Crystal record: WMoCo (Imm2)

The starting structure is that of W (Fm-3m), with 1/3 of the W replaced by Mo and 1/3 of the W replaced by Co in one ordered arrangement.

Method
PBEsol: plane-wave DFT (our DFT code), gave the structure
HSE06: hybrid DFT (our DFT code), relaxed for itself
r2SCAN: meta-GGA DFT (our DFT code), relaxed for itself

Computing times, on virtual CPUs of a shared AMD EPYC server
Method | k-points | One run
PBEsol (our DFT code) | 15×15×15 | 84 s on 1 CPU
r2SCAN (our DFT code) | 15×15×15 | 83 s on 1 CPU
r2SCAN-L (VASP) | 15×15×15 | not given
HSE06 (our DFT code) | 12×12×12 | 94 s on 6 CPUs
RPA@r2SCAN (VASP) | n/a | not given
One run is the wall time to compute the 3-atom cell from scratch, at fixed geometry with those k-points, plus any analysis of its bands, orbitals and charges, which differs between methods. The RPA's time for a cell covers about twenty starts of its program, on the primitive cell and several k-meshes, which count as one run.

The properties listed below are for a state with no moment on Co. HSE06 tends to make a metal's bands too wide and its moments too large, so a GGA is often nearer to measurement. The density of states is a broadened average over interpolated bands, and can be 20% or more from the value at the Fermi level itself.

Properties
Property | PBEsol | HSE06 | r2SCAN
Formation energy (eV/atom) | 0.273 | 0.644 | 0.406
Volume per atom (Å³) | 13.86 | 13.92 | 14.07
Bulk modulus (GPa) | 272 | n/a | n/a
Density of states at E_F (states/eV per atom) | 1.23 | 0.61 | 1.10
Shear modulus (GPa) | 48 | n/a | n/a
Debye temperature from elasticity (K) | 265 | n/a | n/a
Highest phonon at Γ (cm⁻¹) | 198 | 238 | 214

It has no band gap in PBEsol, and the states at the Fermi level are mainly Co d, Mo d and W d. It has none in HSE06 either. The machine-learned potential SevenNet-0 has no result, as it relaxes the parent to another structure. The force field EAM has no result, as it relaxes the crystal to another structure.

Stability
At 0 K, PBEsol finds no imaginary vibration at the zone centre, though r2SCAN finds it unstable against strain. In PBEsol it is unstable against its elements. The RPA's numerical error is about 5 meV per atom in a crystal with a clear gap and 15 in one without, or at times three times that, so it doesn't resolve smaller differences. Its formation energies count from magnetic elements whose own energies can be 0.1 to 0.2 eV per atom off. In RPA@r2SCAN (VASP), at the PBEsol geometry and so with some strain energy, this crystal's formation energy from the elements is 0.344 eV/atom.

Structure
The crystal is orthorhombic (Imm2). Its primitive cell in JSON:
{"lattice_angstrom": [[-2.6584, 0.0, 0.0], [0.0, 3.4515, 0.0], [1.3292, -1.7257, -4.5332]], "species": ["Co", "Mo", "W"], "fractional": [[0.6745, 0.6745, 0.349], [0.0068, 0.0068, 0.0136], [0.3187, 0.3187, 0.6374]]}